Relaxed structures: KRbInCuCl6

In KRbInCuCl6, every Cu atom was replaced by Li, Na or Ag. Each began in the structure of KRbInCuCl6, and the atoms and the lattice relaxed within its symmetry.

KRbInCuCl6 (F-43m), unstable to distortion according to a learned potential, relaxed in r2SCAN (VASP):
{"group": "F-43m", "cell": {"a": 10.064}, "sites": [["Cl", "24f", 0, 0, 0.2525], ["Cu", "4b", 0, 0, 0.5], ["In", "4a", 0, 0, 0], ["K", "4d", 0.25, 0.25, 0.75], ["Rb", "4c", 0.25, 0.25, 0.25]]}

KRbInCuCl6 (F-43m), unstable to distortion according to a learned potential, relaxed in PBEsol (VASP):
{"group": "F-43m", "cell": {"a": 9.98}, "sites": [["Cl", "24f", 0, 0, 0.2547], ["Cu", "4b", 0, 0, 0.5], ["In", "4a", 0, 0, 0], ["K", "4d", 0.25, 0.25, 0.75], ["Rb", "4c", 0.25, 0.25, 0.25]]}

KRbInLiCl6 (F-43m), unstable to distortion according to a learned potential, relaxed in PBEsol (VASP):
{"group": "F-43m", "cell": {"a": 10.051}, "sites": [["Cl", "24f", 0, 0, 0.2493], ["In", "4a", 0, 0, 0], ["K", "4d", 0.25, 0.25, 0.75], ["Li", "4b", 0, 0, 0.5], ["Rb", "4c", 0.25, 0.25, 0.25]]}

KRbInNaCl6 (F-43m), unstable to distortion according to a learned potential, relaxed in PBEsol (VASP):
{"group": "F-43m", "cell": {"a": 10.369}, "sites": [["Cl", "24f", 0, 0, 0.2413], ["In", "4a", 0, 0, 0], ["K", "4d", 0.25, 0.25, 0.75], ["Na", "4b", 0, 0, 0.5], ["Rb", "4c", 0.25, 0.25, 0.25]]}

KRbInAgCl6 (F-43m), unstable to distortion according to a learned potential, relaxed in PBEsol (VASP):
{"group": "F-43m", "cell": {"a": 10.287}, "sites": [["Ag", "4b", 0, 0, 0.5], ["Cl", "24f", 0, 0, 0.2448], ["In", "4a", 0, 0, 0], ["K", "4c", 0.25, 0.25, 0.25], ["Rb", "4d", 0.25, 0.25, 0.75]]}

KRbInNaCl6 (F-43m), held on the lattice of KRbInCuCl6, relaxed in r2SCAN (VASP):
{"group": "F-43m", "cell": {"a": 10.065}, "sites": [["Cl", "24f", 0, 0, 0.2455], ["In", "4a", 0, 0, 0], ["K", "4d", 0.25, 0.25, 0.75], ["Na", "4b", 0, 0, 0.5], ["Rb", "4c", 0.25, 0.25, 0.25]]}

KRbInNaCl6 (F-43m), held on the lattice of KRbInCuCl6, relaxed in PBEsol (VASP):
{"group": "F-43m", "cell": {"a": 9.98}, "sites": [["Cl", "24f", 0, 0, 0.2459], ["In", "4a", 0, 0, 0], ["K", "4c", 0.25, 0.25, 0.25], ["Na", "4b", 0, 0, 0.5], ["Rb", "4d", 0.25, 0.25, 0.75]]}
